Relaxed structures: NaBaGaF6

In NaBaGaF6, one Na atom in 6 was replaced by Ag, Cd or Pb. All runs used one cell of 54 atoms, in which the atoms and the lattice relaxed.

NaBaGaF6 (P312), relaxed in HSE06:
{"group": "P312", "cell": {"a": 5.59, "c": 5.391}, "sites": [["Ba", "1f", "2/3", "1/3", 0.5], ["F", "6l", 0.0594, 0.3825, 0.2022], ["Ga", "1c", "1/3", "2/3", 0], ["Na", "1a", 0, 0, 0]]}

NaBaGaF6 (P312), relaxed in PBEsol:
{"group": "P312", "cell": {"a": 5.572, "c": 5.339}, "sites": [["Ba", "1f", "2/3", "1/3", 0.5], ["F", "6l", 0.0575, 0.3812, 0.2048], ["Ga", "1c", "1/3", "2/3", 0], ["Na", "1a", 0, 0, 0]]}

NaBaGaF6 (P312), relaxed in r2SCAN:
{"group": "P312", "cell": {"a": 5.553, "c": 5.385}, "sites": [["Ba", "1f", "2/3", "1/3", 0.5], ["F", "6l", 0.0601, 0.3804, 0.2026], ["Ga", "1c", "1/3", "2/3", 0], ["Na", "1a", 0, 0, 0]]}

NaBaGaF6 (P312), relaxed in r2SCAN+rVV10:
{"group": "P312", "cell": {"a": 5.527, "c": 5.35}, "sites": [["Ba", "1f", "2/3", "1/3", 0.5], ["F", "6l", 0.0603, 0.379, 0.2039], ["Ga", "1c", "1/3", "2/3", 0], ["Na", "1a", 0, 0, 0]]}

Ag substituting for Na in NaBaGaF6 (P312), 1 in 6, relaxed in HSE06:
{"group": "R32", "cell": {"a": 9.756, "c": 32.199}, "sites": [["Ag", "3a", 0, 0, 0], ["Ba", "18f", 0.0013, 0.3375, 0.417], ["F", "18f", 0.0792, 0.8484, 0.7016], ["F", "18f", 0.0807, 0.5733, 0.7007], ["F", "18f", 0.0862, 0.852, 0.8667], ["F", "18f", 0.0866, 0.8507, 0.2009], ["F", "18f", 0.0901, 0.8533, 0.5334], ["F", "18f", 0.0978, 0.863, 0.3663], ["Ga", "9d", 0, 0.6565, 0], ["Ga", "9e", 0, 0.6676, 0.5], ["Na", "3b", 0, 0, 0.5], ["Na", "6c", 0, 0, 0.1672], ["Na", "6c", 0, 0, 0.3331]]}

Ag substituting for Na in NaBaGaF6 (P312), 1 in 6, relaxed in PBEsol:
{"group": "R32", "cell": {"a": 9.711, "c": 31.904}, "sites": [["Ag", "3a", 0, 0, 0], ["Ba", "18f", 0.0006, 0.3379, 0.417], ["F", "18f", 0.0809, 0.8502, 0.7018], ["F", "18f", 0.0832, 0.5735, 0.7012], ["F", "18f", 0.0865, 0.8531, 0.8671], ["F", "18f", 0.0874, 0.8516, 0.2015], ["F", "18f", 0.0915, 0.855, 0.5338], ["F", "18f", 0.0977, 0.8629, 0.3669], ["Ga", "9d", 0, 0.6575, 0], ["Ga", "9e", 0, 0.668, 0.5], ["Na", "3b", 0, 0, 0.5], ["Na", "6c", 0, 0, 0.1675], ["Na", "6c", 0, 0, 0.3334]]}

Ag substituting for Na in NaBaGaF6 (P312), 1 in 6, relaxed in r2SCAN:
{"group": "R32", "cell": {"a": 9.693, "c": 32.128}, "sites": [["Ag", "3a", 0, 0, 0], ["Ba", "18f", 0.001, 0.3391, 0.417], ["F", "18f", 0.0765, 0.8484, 0.7019], ["F", "18f", 0.0813, 0.5741, 0.7007], ["F", "18f", 0.0841, 0.8529, 0.8666], ["F", "18f", 0.0842, 0.8497, 0.2015], ["F", "18f", 0.0907, 0.8547, 0.5332], ["F", "18f", 0.0979, 0.8649, 0.3663], ["Ga", "9d", 0, 0.6553, 0], ["Ga", "9e", 0, 0.6679, 0.5], ["Na", "3b", 0, 0, 0.5], ["Na", "6c", 0, 0, 0.1679], ["Na", "6c", 0, 0, 0.3332]]}

Ag substituting for Na in NaBaGaF6 (P312), 1 in 6, relaxed in r2SCAN+rVV10:
{"group": "R32", "cell": {"a": 9.648, "c": 31.883}, "sites": [["Ag", "3a", 0, 0, 0], ["Ba", "18f", 0.0009, 0.3399, 0.417], ["F", "18f", 0.0746, 0.8481, 0.7024], ["F", "18f", 0.0812, 0.5742, 0.7008], ["F", "18f", 0.0829, 0.8535, 0.8667], ["F", "18f", 0.083, 0.8494, 0.202], ["F", "18f", 0.091, 0.8556, 0.5333], ["F", "18f", 0.0982, 0.8665, 0.3664], ["Ga", "9d", 0, 0.6543, 0], ["Ga", "9e", 0, 0.6681, 0.5], ["Na", "3b", 0, 0, 0.5], ["Na", "6c", 0, 0, 0.1683], ["Na", "6c", 0, 0, 0.333]]}

Cd substituting for Na in NaBaGaF6 (P312), 1 in 6, spin-polarized, relaxed in HSE06:
{"group": "R32", "cell": {"a": 9.79, "c": 32.177}, "sites": [["Ba", "18f", 0.0031, 0.3397, 0.4173], ["Cd", "3a", 0, 0, 0], ["F", "18f", 0.074, 0.5706, 0.7005], ["F", "18f", 0.0744, 0.8462, 0.7024], ["F", "18f", 0.0857, 0.85, 0.201], ["F", "18f", 0.0862, 0.8519, 0.8666], ["F", "18f", 0.091, 0.8533, 0.5332], ["F", "18f", 0.0993, 0.5652, 0.0326], ["Ga", "9d", 0, 0.652, 0], ["Ga", "9e", 0, 0.6677, 0.5], ["Na", "3b", 0, 0, 0.5], ["Na", "6c", 0, 0, 0.1671], ["Na", "6c", 0, 0, 0.3329]]}

Cd substituting for Na in NaBaGaF6 (P312), 1 in 6, spin-polarized, relaxed in PBEsol:
{"group": "R32", "cell": {"a": 9.741, "c": 31.906}, "sites": [["Ba", "18f", 0.0028, 0.34, 0.4173], ["Cd", "3a", 0, 0, 0], ["F", "18f", 0.0774, 0.8487, 0.7024], ["F", "18f", 0.0783, 0.5716, 0.7012], ["F", "18f", 0.0863, 0.851, 0.2015], ["F", "18f", 0.0867, 0.853, 0.867], ["F", "18f", 0.0922, 0.8548, 0.5336], ["F", "18f", 0.0989, 0.566, 0.0334], ["Ga", "9d", 0, 0.6539, 0], ["Ga", "9e", 0, 0.6679, 0.5], ["Na", "3b", 0, 0, 0.5], ["Na", "6c", 0, 0, 0.1671], ["Na", "6c", 0, 0, 0.3333]]}

Cd substituting for Na in NaBaGaF6 (P312), 1 in 6, spin-polarized, relaxed in r2SCAN:
{"group": "R32", "cell": {"a": 9.725, "c": 32.107}, "sites": [["Ba", "18f", 0.0032, 0.3411, 0.4173], ["Cd", "3a", 0, 0, 0], ["F", "18f", 0.0711, 0.8456, 0.7028], ["F", "18f", 0.0744, 0.5708, 0.7004], ["F", "18f", 0.0834, 0.8493, 0.2015], ["F", "18f", 0.0842, 0.8526, 0.8665], ["F", "18f", 0.0911, 0.8545, 0.5332], ["F", "18f", 0.1013, 0.5648, 0.0325], ["Ga", "9d", 0, 0.6506, 0], ["Ga", "9e", 0, 0.6679, 0.5], ["Na", "3b", 0, 0, 0.5], ["Na", "6c", 0, 0, 0.1675], ["Na", "6c", 0, 0, 0.3327]]}

Cd substituting for Na in NaBaGaF6 (P312), 1 in 6, spin-polarized, relaxed in r2SCAN+rVV10:
{"group": "R32", "cell": {"a": 9.679, "c": 31.856}, "sites": [["Ba", "18f", 0.0037, 0.3421, 0.4173], ["Cd", "3a", 0, 0, 0], ["F", "18f", 0.0679, 0.8441, 0.7038], ["F", "18f", 0.0736, 0.5695, 0.7001], ["F", "18f", 0.082, 0.8491, 0.2019], ["F", "18f", 0.0833, 0.8533, 0.8667], ["F", "18f", 0.0915, 0.8553, 0.5333], ["F", "18f", 0.1019, 0.872, 0.3658], ["Ga", "9d", 0, 0.6495, 0], ["Ga", "9e", 0, 0.6679, 0.5], ["Na", "3b", 0, 0, 0.5], ["Na", "6c", 0, 0, 0.1678], ["Na", "6c", 0, 0, 0.3321]]}

Pb substituting for Na in NaBaGaF6 (P312), 1 in 6, spin-polarized, relaxed in HSE06:
{"group": "R32", "cell": {"a": 9.834, "c": 32.034}, "sites": [["Ba", "18f", 0.0037, 0.3413, 0.4173], ["F", "18f", 0.0542, 0.5528, 0.6954], ["F", "18f", 0.0565, 0.8332, 0.7067], ["F", "18f", 0.0853, 0.8491, 0.8669], ["F", "18f", 0.0894, 0.852, 0.2], ["F", "18f", 0.0895, 0.8531, 0.5339], ["F", "18f", 0.1055, 0.5587, 0.0311], ["Ga", "9d", 0, 0.6405, 0], ["Ga", "9e", 0, 0.6693, 0.5], ["Na", "3b", 0, 0, 0.5], ["Na", "6c", 0, 0, 0.1661], ["Na", "6c", 0, 0, 0.3296], ["Pb", "3a", 0, 0, 0]]}

Pb substituting for Na in NaBaGaF6 (P312), 1 in 6, spin-polarized, relaxed in PBEsol:
{"group": "R32", "cell": {"a": 9.787, "c": 31.74}, "sites": [["Ba", "18f", 0.0032, 0.3419, 0.4173], ["F", "18f", 0.0553, 0.5514, 0.6956], ["F", "18f", 0.0576, 0.8341, 0.7073], ["F", "18f", 0.0854, 0.85, 0.8673], ["F", "18f", 0.0903, 0.8531, 0.2006], ["F", "18f", 0.0911, 0.8549, 0.5343], ["F", "18f", 0.1061, 0.5586, 0.0316], ["Ga", "9d", 0, 0.6409, 0], ["Ga", "9e", 0, 0.6698, 0.5], ["Na", "3b", 0, 0, 0.5], ["Na", "6c", 0, 0, 0.1663], ["Na", "6c", 0, 0, 0.3294], ["Pb", "3a", 0, 0, 0]]}

Pb substituting for Na in NaBaGaF6 (P312), 1 in 6, spin-polarized, relaxed in r2SCAN:
{"group": "R32", "cell": {"a": 9.766, "c": 31.874}, "sites": [["Ba", "18f", 0.0028, 0.327, 0.7502], ["F", "18f", 0.0475, 0.8271, 0.709], ["F", "18f", 0.0505, 0.5477, 0.6937], ["F", "18f", 0.0849, 0.8492, 0.8674], ["F", "18f", 0.0877, 0.8532, 0.5343], ["F", "18f", 0.0888, 0.8538, 0.1996], ["F", "18f", 0.1076, 0.8855, 0.3633], ["Ga", "9d", 0, 0.638, 0], ["Ga", "9e", 0, 0.6692, 0.5], ["Na", "3b", 0, 0, 0.5], ["Na", "6c", 0, 0, 0.1653], ["Na", "6c", 0, 0, 0.327], ["Pb", "3a", 0, 0, 0]]}

Pb substituting for Na in NaBaGaF6 (P312), 1 in 6, spin-polarized, relaxed in r2SCAN+rVV10:
{"group": "R32", "cell": {"a": 9.714, "c": 31.532}, "sites": [["Ba", "18f", 0.001, 0.3253, 0.7499], ["F", "18f", 0.0414, 0.8223, 0.7109], ["F", "18f", 0.0484, 0.5437, 0.6924], ["F", "18f", 0.0851, 0.8484, 0.8682], ["F", "18f", 0.0851, 0.8529, 0.5352], ["F", "18f", 0.0904, 0.8567, 0.1989], ["F", "18f", 0.1064, 0.8887, 0.3626], ["Ga", "9d", 0, 0.6369, 0], ["Ga", "9e", 0, 0.6695, 0.5], ["Na", "3b", 0, 0, 0.5], ["Na", "6c", 0, 0, 0.1641], ["Na", "6c", 0, 0, 0.3247], ["Pb", "3a", 0, 0, 0]]}
